Relaxed structures: MgCuZn2Se4

Films of MgCuZn2Se4 with (100) faces were cut to different thicknesses. Each has the bulk's composition, and bare surfaces. Indices refer to the conventional cell of the ordered crystal (I-42m). On the tetragonal axes of the simpler crystal in which Mg and Cu aren't told apart, (100) is of the type {110}. The in-plane lattice was held at the bulk's, and all atoms relaxed.

The (100) surface of MgCuZn2Se4 (I-42m), 5.6 Å film, relaxed in r2SCAN:
16
Lattice="11.5508 0 0 0 5.6451 0 0 0 18.447" pbc="T T F"
Se 6.568 1.002 6.448
Se 4.983 4.643 6.448
Mg 0 2.823 7.68
Cu 5.775 2.823 7.836
Zn 8.012 0.297 8.126
Zn 3.538 5.348 8.126
Se 10.053 1.192 9.011
Se 1.497 4.453 9.011
Se 4.278 1.63 9.436
Se 7.273 4.015 9.436
Zn 2.237 2.525 10.321
Zn 9.314 3.12 10.321
Cu 0 0 10.611
Mg 5.775 0 10.767
Se 0.792 1.82 11.999
Se 10.759 3.825 11.999

The (100) surface of MgCuZn2Se4 (I-42m), 5.6 Å film, relaxed in PBEsol:
16
Lattice="11.4792 0 0 0 5.6132 0 0 0 18.447" pbc="T T F"
Se 6.524 1.009 6.432
Se 4.956 4.605 6.432
Mg 0 2.807 7.849
Cu 5.74 2.807 7.812
Zn 7.944 0.31 8.123
Zn 3.535 5.304 8.123
Se 9.972 1.13 9.082
Se 1.507 4.483 9.082
Se 4.232 1.677 9.365
Se 7.247 3.936 9.365
Zn 2.204 2.497 10.324
Zn 9.275 3.116 10.324
Cu 0 0 10.635
Mg 5.74 0 10.598
Se 0.784 1.798 12.015
Se 10.695 3.815 12.015

The (100) surface of MgCuZn2Se4 (I-42m), 8.4 Å film, relaxed in r2SCAN:
24
Lattice="11.5508 0 0 0 5.6451 0 0 0 21.2543" pbc="T T F"
Se 6.584 0.965 6.28
Se 4.967 4.68 6.28
Cu 5.775 2.823 7.661
Zn 8.017 0.338 8.035
Zn 3.534 5.307 8.035
Mg 0 2.823 8.063
Se 10.007 1.244 9.145
Se 1.544 4.401 9.145
Se 4.303 1.586 9.186
Se 7.248 4.059 9.186
Cu 0 0 10.627
Mg 5.775 0 10.627
Zn 2.792 2.823 10.627
Zn 8.759 2.823 10.627
Se 1.544 1.244 12.11
Se 7.248 1.586 12.068
Se 4.303 4.059 12.068
Se 10.007 4.401 12.11
Zn 3.534 0.338 13.219
Mg 0 2.823 13.192
Zn 8.017 5.307 13.219
Cu 5.775 2.823 13.593
Se 4.967 0.965 14.974
Se 6.584 4.68 14.974

The (100) surface of MgCuZn2Se4 (I-42m), 8.4 Å film, relaxed in PBEsol:
24
Lattice="11.4792 0 0 0 5.6132 0 0 0 21.2543" pbc="T T F"
Se 6.531 0.973 6.285
Se 4.948 4.64 6.285
Cu 5.74 2.807 7.669
Zn 7.932 0.341 8.047
Zn 3.547 5.272 8.047
Mg 0 2.807 8.192
Se 9.92 1.194 9.176
Se 4.283 1.604 9.176
Se 7.196 4.009 9.176
Se 1.559 4.419 9.176
Cu 0 0 10.627
Mg 5.74 0 10.627
Zn 2.766 2.807 10.627
Zn 8.713 2.807 10.627
Se 1.559 1.194 12.078
Se 7.196 1.604 12.078
Se 4.283 4.009 12.078
Se 9.92 4.419 12.078
Mg 0 2.807 13.063
Zn 3.547 0.341 13.207
Zn 7.932 5.272 13.207
Cu 5.74 2.807 13.585
Se 4.948 0.973 14.97
Se 6.531 4.64 14.97

The (100) surface of MgCuZn2Se4 (I-42m), 11.2 Å film, relaxed in r2SCAN:
32
Lattice="11.5508 0 0 0 5.6451 0 0 0 24.0615" pbc="T T F"
Se 6.595 0.92 6.226
Se 4.955 4.725 6.226
Cu 5.775 2.823 7.525
Zn 7.988 0.247 8.006
Zn 3.563 5.398 8.006
Se 9.898 1.252 9.057
Se 1.652 4.393 9.057
Se 4.401 1.643 9.174
Se 7.15 4.002 9.174
Mg 0 2.823 10.018
Cu 0 0 10.413
Mg 5.775 0 10.576
Zn 8.587 2.695 10.602
Zn 2.963 2.95 10.602
Se 1.415 1.457 11.837
Se 10.136 4.188 11.837
Se 7.19 1.365 12.225
Se 4.361 4.28 12.225
Zn 2.812 0.127 13.459
Mg 0 2.823 13.485
Zn 8.739 5.518 13.459
Cu 5.775 2.823 13.648
Mg 5.775 0 14.043
Se 10.176 1.179 14.888
Se 1.374 4.466 14.888
Se 4.123 1.571 15.005
Se 7.428 4.074 15.005
Zn 2.212 2.576 16.055
Zn 9.339 3.069 16.055
Cu 0 0 16.536
Se 0.82 1.902 17.836
Se 10.731 3.743 17.836

The (100) surface of MgCuZn2Se4 (I-42m), 11.2 Å film, relaxed in PBEsol:
32
Lattice="11.4792 0 0 0 5.6132 0 0 0 24.0615" pbc="T T F"
Se 6.547 0.929 6.25
Se 4.932 4.684 6.25
Cu 5.74 2.807 7.543
Zn 7.922 0.252 8.031
Zn 3.557 5.361 8.031
Se 9.84 1.21 9.087
Se 1.64 4.403 9.087
Se 4.367 1.664 9.166
Se 7.112 3.95 9.166
Mg 0 2.807 10.023
Cu 0 0 10.447
Mg 5.74 0 10.558
Zn 8.556 2.677 10.611
Zn 2.923 2.936 10.611
Se 1.404 1.434 11.849
Se 10.075 4.179 11.849
Se 7.144 1.372 12.213
Se 4.335 4.241 12.213
Zn 2.817 0.129 13.45
Mg 0 2.807 13.503
Zn 8.663 5.484 13.45
Cu 5.74 2.807 13.614
Mg 5.74 0 14.038
Se 10.107 1.143 14.896
Se 1.372 4.47 14.896
Se 4.1 1.596 14.975
Se 7.379 4.017 14.975
Zn 2.183 2.554 16.031
Zn 9.297 3.059 16.031
Cu 0 0 16.518
Se 0.808 1.878 17.811
Se 10.671 3.736 17.811

The (100) surface of MgCuZn2Se4 (I-42m), 14.0 Å film, relaxed in r2SCAN:
40
Lattice="11.5508 0 0 0 5.6451 0 0 0 26.8688" pbc="T T F"
Se 6.551 0.938 6.229
Se 4.999 4.707 6.229
Cu 5.775 2.823 7.626
Zn 7.96 0.323 8.048
Zn 3.59 5.322 8.048
Se 9.946 1.311 8.934
Se 1.605 4.334 8.934
Se 4.413 1.582 9.192
Se 7.138 4.063 9.192
Mg 0 2.823 10.069
Cu 0 0 10.32
Zn 8.614 2.702 10.561
Zn 2.936 2.943 10.561
Mg 5.775 0 10.735
Se 1.39 1.389 11.821
Se 10.16 4.256 11.821
Se 7.299 1.458 12.137
Se 4.252 4.187 12.137
Zn 2.858 0 13.434
Zn 8.693 0 13.434
Mg 0 2.823 13.434
Cu 5.775 2.823 13.434
Se 4.252 1.458 14.732
Se 7.299 4.187 14.732
Se 10.16 1.389 15.048
Se 1.39 4.256 15.048
Mg 5.775 0 16.134
Zn 2.936 2.702 16.308
Zn 8.614 2.943 16.308
Cu 0 0 16.549
Mg 0 2.823 16.799
Se 7.138 1.582 17.677
Se 4.413 4.063 17.677
Se 1.605 1.311 17.935
Se 9.946 4.334 17.935
Zn 3.59 0.323 18.821
Zn 7.96 5.322 18.821
Cu 5.775 2.823 19.243
Se 4.999 0.938 20.64
Se 6.551 4.707 20.64

The (100) surface of MgCuZn2Se4 (I-42m), 14.0 Å film, relaxed in PBEsol:
40
Lattice="11.4792 0 0 0 5.6132 0 0 0 26.8688" pbc="T T F"
Se 6.502 0.949 6.259
Se 4.977 4.664 6.259
Cu 5.74 2.807 7.645
Zn 7.884 0.34 8.086
Zn 3.595 5.273 8.086
Se 9.893 1.275 8.956
Se 1.586 4.338 8.956
Se 4.382 1.596 9.196
Se 7.097 4.017 9.196
Mg 0 2.807 10.09
Cu 0 0 10.35
Zn 8.58 2.676 10.569
Zn 2.899 2.937 10.569
Mg 5.74 0 10.735
Se 1.392 1.361 11.827
Se 10.087 4.252 11.827
Se 7.247 1.468 12.147
Se 4.233 4.145 12.147
Zn 2.854 0 13.434
Zn 8.625 0 13.434
Mg 0 2.807 13.434
Cu 5.74 2.807 13.434
Se 4.233 1.468 14.722
Se 7.247 4.145 14.722
Se 10.087 1.361 15.042
Se 1.392 4.252 15.042
Mg 5.74 0 16.134
Zn 2.899 2.676 16.299
Zn 8.58 2.937 16.299
Cu 0 0 16.519
Mg 0 2.807 16.779
Se 7.097 1.596 17.673
Se 4.382 4.017 17.673
Se 1.586 1.275 17.913
Se 9.893 4.338 17.913
Zn 3.595 0.34 18.782
Zn 7.884 5.273 18.782
Cu 5.74 2.807 19.223
Se 4.977 0.949 20.61
Se 6.502 4.664 20.61
